Magnetic moments of Mn2Cu3NiO6 (C2/m)

The starting structure is that of Cu3V2NiO6 (C2), with V replaced by Mn.

Method
VASP relaxed the atoms and the lattice in PBE+U, with PBE PAW potentials (O, Mn_pv, Ni_pv, Cu), a 520 eV cutoff, Gaussian smearing of 0.05 eV, U = 3.9 eV on Mn d, U = 6.2 eV on Ni d and 5×5×4 k-points along the computed cell's own vectors. r2SCAN was run once at that geometry, with no U, from the same starting spins. The spins are collinear and spin–orbit coupling is left out, so no moment has an orbital part. An atom's moment is the part within a sphere round it, so the atoms' moments needn't add up to the cell's. In a test, such moments on V to Ni lay typically 0.2 to 0.4 μB from measured ordered moments. In a test, a search of spin orders like the one below ended with antiparallel spins for three in four known antiferromagnets, and with parallel ones for seven in eight ferromagnets.

Computing times, on virtual CPUs of a shared Intel Xeon server
Method | k-points | Work | Runs | Total CPU time
PBE+U (VASP) | 5×5×4 | 1 cell of 12 atoms, relaxed | 17 | 11 h
r2SCAN (VASP) | 5×5×4 | 1 cell of 12 atoms, fixed geometry | 1 | 31 min
A total includes any relaxation, mostly from another method's geometry, and further runs for band edges, spin states, other properties or references, whose cells and meshes can differ.

In a metal, r2SCAN tends to overstate moments. The PBE+U formation energy is against the pure elements, each relaxed by the same method but with no U on Mn or Ni. It includes the fitted corrections of Wang et al. (2021) that the Materials Project uses: −0.687 eV for each O, −1.668 eV for each Mn and −2.541 eV for each Ni. In a test on known compounds, such values lay typically 0.05 eV per atom from measured enthalpies, and over 0.18 in one case of ten. It doesn't show whether the crystal is stable against other compounds.

Structure
The crystal is monoclinic, C2/m (No. 12), with a = 5.379 Å, b = 9.035 Å, c = 5.952 Å, β = 106.0°. These and the sites are of the conventional cell, and the computed one has 12 atoms.

Element | Site | Position | Spin moment in PBE+U (μB) | Spin moment in r2SCAN (μB)
O | 4i | 0.1000, 0, 0.8223 | −0.06 | 0.01
O | 8j | 0.3934, 0.1741, 0.1808 | −0.06 | 0.01
Mn | 4g | 0, 0.1662, 0 | 3.83 | 3.58
Ni | 2b | 0, 1/2, 0 | 1.77 | 1.64
Cu | 2c | 0, 0, 1/2 | −0.08 | −0.03
Cu | 4h | 0, 0.3233, 1/2 | −0.11 | −0.05

Results
Property | Method and value
Net spin moment of the 12-atom cell | PBE+U gives 9.00 μB, r2SCAN gives 9.00 μB
Formation energy | PBE+U gives −1.388 eV/atom
Volume | PBE+U gives 11.59 Å³ per atom

In PBE+U the state given has parallel spins, and no gap or one of under 0.1 eV. Its spins started with sizes of 5 μB on Mn, 3 μB on Ni and 1 μB on Cu. The crystal was first relaxed from a start with parallel spins, and two other patterns of signs were then tried at that geometry. The first state is the one given. The nearest other had antiparallel spins that cancel, and lay 36 meV per atom of Mn or Ni above it. An order that wasn't tried may lie lower. The relaxation kept the symmetry of the atoms and their starting spins. Any distortions of under 0.02 Å were then averaged out. The crystal started in the space group C2 and ended in C2/m.